Relaxed structures: HfN

In HfN, a fraction x of the N atoms was replaced by C. Every composition used one cell of 8 atoms with 4 of these sites, and the atoms and the lattice relaxed.

Hf4CN3 (Pm-3m), relaxed in optB86b-vdW (VASP):
{"group": "Pm-3m", "cell": {"a": 4.544}, "sites": [["C", "1a", 0, 0, 0], ["Hf", "1b", 0.5, 0.5, 0.5], ["Hf", "3d", 0, 0, 0.5], ["N", "3c", 0, 0.5, 0.5]]}

Hf2CN (P4/mmm), relaxed in optB86b-vdW (VASP):
{"group": "P4/mmm", "cell": {"a": 3.235, "c": 4.569}, "sites": [["C", "1a", 0, 0, 0], ["Hf", "1b", 0, 0, 0.5], ["Hf", "1c", 0.5, 0.5, 0], ["N", "1d", 0.5, 0.5, 0.5]]}

Hf4C3N (Pm-3m), relaxed in optB86b-vdW (VASP):
{"group": "Pm-3m", "cell": {"a": 4.602}, "sites": [["C", "3d", 0, 0, 0.5], ["Hf", "1a", 0, 0, 0], ["Hf", "3c", 0, 0.5, 0.5], ["N", "1b", 0.5, 0.5, 0.5]]}
